Relaxed structures: BAl4As3Sb2

In BAl4As3Sb2, a fraction x of the B atoms was replaced by In. Every composition used one cell of 20 atoms with 2 of these sites, and the atoms and the lattice relaxed.

BAl4As3Sb2 (Cm), relaxed in PBEsol (VASP):
{"group": "Cm", "cell": {"a": 6.977, "b": 4.046, "c": 16.859, "beta": 97.86}, "sites": [["Al", "2a", 0.0057, 0, 0.0164], ["Al", "2a", 0.1073, 0.5, 0.8215], ["Al", "2a", 0.1997, 0, 0.5974], ["Al", "2a", 0.2913, 0.5, 0.3727], ["As", "2a", 0.0547, 0, 0.1638], ["As", "2a", 0.1558, 0.5, 0.9678], ["As", "2a", 0.4413, 0, 0.324], ["B", "2a", 0.3992, 0, 0.1996], ["Sb", "2a", 0.2511, 0, 0.7552], ["Sb", "2a", 0.3438, 0.5, 0.5317]]}

InAl4As3Sb2 (Cm), relaxed in PBEsol (VASP):
{"group": "Cm", "cell": {"a": 7.292, "b": 4.216, "c": 17.379, "beta": 97.99}, "sites": [["Al", "2a", 0.1045, 0.5, 0.8134], ["Al", "2a", 0.2009, 0, 0.6023], ["Al", "2a", 0.2969, 0.5, 0.3908], ["Al", "2a", 0.4996, 0.5, 0.9987], ["As", "2a", 0.0469, 0, 0.1411], ["As", "2a", 0.1522, 0.5, 0.9567], ["As", "2a", 0.4496, 0, 0.3491], ["In", "2a", 0.3985, 0, 0.1955], ["Sb", "2a", 0.2522, 0, 0.7566], ["Sb", "2a", 0.3487, 0.5, 0.5457]]}
